Relaxed structures: Sc6ZnAl5

Films of Sc6ZnAl5 with (010) faces were cut to different thicknesses. Each has the bulk's composition, and bare surfaces. Indices refer to the conventional cell of the ordered crystal (Cmmm). On the cubic axes of the simpler crystal in which Al and Zn aren't told apart, (010) is of the type {110}. The in-plane lattice was held at the bulk's, and all atoms relaxed.

Sc6ZnAl5 (Cmmm), relaxed in r2SCAN+D3(BJ):
{"group": "Cmmm", "cell": {"a": 4.723, "b": 14.175, "c": 6.707}, "sites": [["Al", "2c", 0, 0.5, 0.5], ["Al", "4i", 0, 0.1677, 0], ["Al", "4j", 0, 0.1678, 0.5], ["Sc", "4k", 0, 0, 0.2456], ["Sc", "8n", 0, 0.3356, 0.2482], ["Zn", "2b", 0, 0.5, 0]]}

The (010) surface of Sc6ZnAl5 (Cmmm), 7.1 Å film, relaxed in r2SCAN:
12
Lattice="6.7529 0 0 0 4.752 0 0 0 17.7515" pbc="T T F"
Al 0 2.376 6.396
Sc 1.654 0 6.486
Sc 5.099 0 6.486
Al 3.376 2.376 6.523
Zn 0 0 8.876
Al 3.376 0 8.876
Sc 1.629 2.376 8.876
Sc 5.124 2.376 8.876
Al 3.376 2.376 11.228
Sc 1.654 0 11.265
Sc 5.099 0 11.265
Al 0 2.376 11.355

The (010) surface of Sc6ZnAl5 (Cmmm), 7.1 Å film, relaxed in PBEsol:
12
Lattice="6.6952 0 0 0 4.7162 0 0 0 17.7515" pbc="T T F"
Al 0 2.358 6.417
Sc 1.638 0 6.521
Sc 5.057 0 6.521
Al 3.348 2.358 6.545
Zn 0 0 8.876
Al 3.348 0 8.876
Sc 1.614 2.358 8.876
Sc 5.081 2.358 8.876
Sc 1.638 0 11.231
Sc 5.057 0 11.231
Al 3.348 2.358 11.206
Al 0 2.358 11.335

The (010) surface of Sc6ZnAl5 (Cmmm), 7.1 Å film, relaxed in r2SCAN+D3(BJ):
12
Lattice="6.7071 0 0 0 4.7227 0 0 0 17.7515" pbc="T T F"
Al 0 2.361 6.399
Sc 1.642 0 6.478
Sc 5.065 0 6.478
Al 3.354 2.361 6.532
Zn 0 0 8.876
Al 3.354 0 8.876
Sc 1.615 2.361 8.876
Sc 5.092 2.361 8.876
Al 3.354 2.361 11.22
Sc 1.642 0 11.274
Sc 5.065 0 11.274
Al 0 2.361 11.353

The (010) surface of Sc6ZnAl5 (Cmmm), 14.2 Å film, relaxed in r2SCAN:
24
Lattice="6.7529 0 0 0 4.752 0 0 0 24.8307" pbc="T T F"
Sc 1.658 0 6.285
Sc 5.095 0 6.285
Al 0 2.376 6.507
Al 3.376 2.376 6.582
Zn 0 0 8.648
Al 3.376 0 8.626
Sc 1.65 2.376 8.956
Sc 5.103 2.376 8.956
Sc 1.681 0 11.083
Sc 5.072 0 11.083
Al 0 2.376 11.371
Al 3.376 2.376 11.368
Al 0 0 13.46
Al 3.376 0 13.463
Sc 1.681 2.376 13.748
Sc 5.072 2.376 13.748
Sc 1.65 0 15.875
Sc 5.103 0 15.875
Zn 0 2.376 16.183
Al 3.376 2.376 16.204
Al 3.376 0 18.249
Al 0 0 18.324
Sc 1.658 2.376 18.546
Sc 5.095 2.376 18.546

The (010) surface of Sc6ZnAl5 (Cmmm), 14.2 Å film, relaxed in PBEsol:
24
Lattice="6.6952 0 0 0 4.7162 0 0 0 24.8307" pbc="T T F"
Sc 1.644 0 6.339
Sc 5.052 0 6.339
Al 0 2.358 6.555
Al 3.348 2.358 6.625
Zn 0 0 8.677
Al 3.348 0 8.659
Sc 1.634 2.358 8.984
Sc 5.061 2.358 8.984
Sc 1.665 0 11.089
Sc 5.03 0 11.089
Al 0 2.358 11.38
Al 3.348 2.358 11.376
Al 0 0 13.451
Al 3.348 0 13.455
Sc 1.665 2.358 13.741
Sc 5.03 2.358 13.741
Sc 1.634 0 15.846
Sc 5.061 0 15.846
Zn 0 2.358 16.153
Al 3.348 2.358 16.171
Al 3.348 0 18.205
Al 0 0 18.276
Sc 1.644 2.358 18.492
Sc 5.052 2.358 18.492

The (010) surface of Sc6ZnAl5 (Cmmm), 14.2 Å film, relaxed in r2SCAN+D3(BJ):
24
Lattice="6.7071 0 0 0 4.7227 0 0 0 24.8307" pbc="T T F"
Sc 1.649 0 6.287
Sc 5.058 0 6.287
Al 0 2.361 6.541
Al 3.354 2.361 6.611
Zn 0 0 8.645
Al 3.354 0 8.628
Sc 1.639 2.361 8.978
Sc 5.068 2.361 8.978
Sc 1.669 0 11.079
Sc 5.038 0 11.079
Al 0 2.361 11.388
Al 3.354 2.361 11.385
Al 0 0 13.443
Al 3.354 0 13.446
Sc 1.669 2.361 13.752
Sc 5.038 2.361 13.752
Sc 1.639 0 15.853
Sc 5.068 0 15.853
Zn 0 2.361 16.186
Al 3.354 2.361 16.203
Al 3.354 0 18.22
Al 0 0 18.29
Sc 1.649 2.361 18.544
Sc 5.058 2.361 18.544

The (010) surface of Sc6ZnAl5 (Cmmm), 21.2 Å film, relaxed in r2SCAN:
36
Lattice="6.7529 0 0 0 4.752 0 0 0 31.9099" pbc="T T F"
Sc 1.653 0 6.301
Sc 5.1 0 6.301
Al 0 2.376 6.449
Al 3.376 2.376 6.541
Zn 0 0 8.686
Al 3.376 0 8.651
Sc 1.647 2.376 8.907
Sc 5.106 2.376 8.907
Sc 1.682 0 11.108
Sc 5.071 0 11.108
Al 0 2.376 11.279
Al 3.376 2.376 11.274
Al 0 0 13.526
Al 3.376 0 13.526
Sc 1.675 2.376 13.627
Sc 5.078 2.376 13.627
Sc 1.657 0 15.955
Sc 5.096 0 15.955
Zn 0 2.376 15.955
Al 3.376 2.376 15.955
Sc 1.675 2.376 18.283
Sc 5.078 2.376 18.283
Al 0 0 18.384
Al 3.376 0 18.383
Al 0 2.376 20.631
Al 3.376 2.376 20.636
Sc 1.682 0 20.802
Sc 5.071 0 20.802
Sc 1.647 2.376 23.003
Sc 5.106 2.376 23.003
Zn 0 0 23.224
Al 3.376 0 23.259
Al 3.376 2.376 25.369
Al 0 2.376 25.461
Sc 1.653 0 25.609
Sc 5.1 0 25.609

The (010) surface of Sc6ZnAl5 (Cmmm), 21.2 Å film, relaxed in PBEsol:
36
Lattice="6.6952 0 0 0 4.7162 0 0 0 31.9099" pbc="T T F"
Sc 1.638 0 6.381
Sc 5.057 0 6.381
Al 0 2.358 6.524
Al 3.348 2.358 6.615
Zn 0 0 8.741
Al 3.348 0 8.709
Sc 1.631 2.358 8.963
Sc 5.064 2.358 8.963
Sc 1.667 0 11.141
Sc 5.029 0 11.141
Al 0 2.358 11.316
Al 3.348 2.358 11.31
Al 0 0 13.543
Al 3.348 0 13.544
Sc 1.66 2.358 13.647
Sc 5.035 2.358 13.647
Sc 1.641 0 15.955
Sc 5.054 0 15.955
Zn 0 2.358 15.955
Al 3.348 2.358 15.955
Sc 1.66 2.358 18.263
Sc 5.035 2.358 18.263
Al 0 0 18.367
Al 3.348 0 18.366
Al 0 2.358 20.594
Al 3.348 2.358 20.6
Sc 1.667 0 20.769
Sc 5.029 0 20.769
Sc 1.631 2.358 22.947
Sc 5.064 2.358 22.947
Zn 0 0 23.169
Al 3.348 0 23.201
Al 3.348 2.358 25.295
Al 0 2.358 25.386
Sc 1.638 0 25.529
Sc 5.057 0 25.529

The (010) surface of Sc6ZnAl5 (Cmmm), 21.2 Å film, relaxed in r2SCAN+D3(BJ):
36
Lattice="6.7071 0 0 0 4.7227 0 0 0 31.9099" pbc="T T F"
Sc 1.644 0 6.328
Sc 5.063 0 6.328
Al 0 2.361 6.507
Al 3.354 2.361 6.595
Zn 0 0 8.707
Al 3.354 0 8.678
Sc 1.636 2.361 8.952
Sc 5.071 2.361 8.952
Sc 1.67 0 11.129
Sc 5.037 0 11.129
Al 0 2.361 11.313
Al 3.354 2.361 11.308
Al 0 0 13.535
Al 3.354 0 13.537
Sc 1.664 2.361 13.644
Sc 5.043 2.361 13.644
Sc 1.645 0 15.955
Sc 5.062 0 15.955
Zn 0 2.361 15.955
Al 3.354 2.361 15.955
Sc 1.664 2.361 18.266
Sc 5.043 2.361 18.266
Al 0 0 18.375
Al 3.354 0 18.373
Al 0 2.361 20.597
Al 3.354 2.361 20.601
Sc 1.67 0 20.781
Sc 5.037 0 20.781
Sc 1.636 2.361 22.958
Sc 5.071 2.361 22.958
Zn 0 0 23.203
Al 3.354 0 23.232
Al 3.354 2.361 25.315
Al 0 2.361 25.403
Sc 1.644 0 25.582
Sc 5.063 0 25.582
